Orthorhombic HfIr3Co2RhAs4 from first principles

HfIr3Co2RhAs4 was derived from HfIr3Rh3As4 (Pm; itself made from ScRh6P4 by substitution) by replacing 66.7% of the Rh by Co in an ordered pattern.

How was it computed?
The geometry is from PBE (VASP, 450 eV cutoff) under symmetry constraints.

Computing times, on virtual CPUs of a shared server
Method | k-points | One run
PBE (VASP) | 5×9×5 | 2.3 min on 4 CPUs
r2SCAN (VASP) | 5×9×5 | 7 min on 4 CPUs
One run is the wall time to compute the 11-atom cell from scratch, at fixed geometry with those k-points, plus any analysis of its bands, orbitals and charges, which differs between methods.

The density of states is a broadened average over interpolated bands, and can be 20% or more from the value at the Fermi level itself. The properties listed below are for a state with no moment on Co.

Where are the atoms?
The crystal is orthorhombic (Amm2). Its primitive cell in extended XYZ format, in Å:
11
Lattice="7.2411 0 0 0 0 -3.6892 -3.6205 6.1984 0" pbc="T T T"
As 3.621 2.128 0
As 0 2.478 -1.845
As 1.566 4.964 -1.845
As -1.566 4.964 -1.845
Co -1.408 3.238 0
Co 1.408 3.238 0
Rh 3.621 3.817 -1.845
Hf 0 0.141 0
Ir 0 5.75 0
Ir 2.002 1.171 -1.845
Ir 5.239 1.171 -1.845

What does the calculation predict?
Property | PBE
Formation energy (eV/atom) | −0.284
Volume per atom (Å³) | 15.05
Density of states within 0.4 eV of E_F (states/eV per atom) | 0.61

It has no band gap in PBE, and the states at the Fermi level are mainly Co d and Ir d. The machine-learned potential SevenNet-l3i5 has no result, as it relaxes the crystal to another structure.

What is known of its stability?
Its PBE energy of mixing from HfIr3Rh3As4 and HfIr3Co3As4 in the Amm2 structure is +13 meV/atom.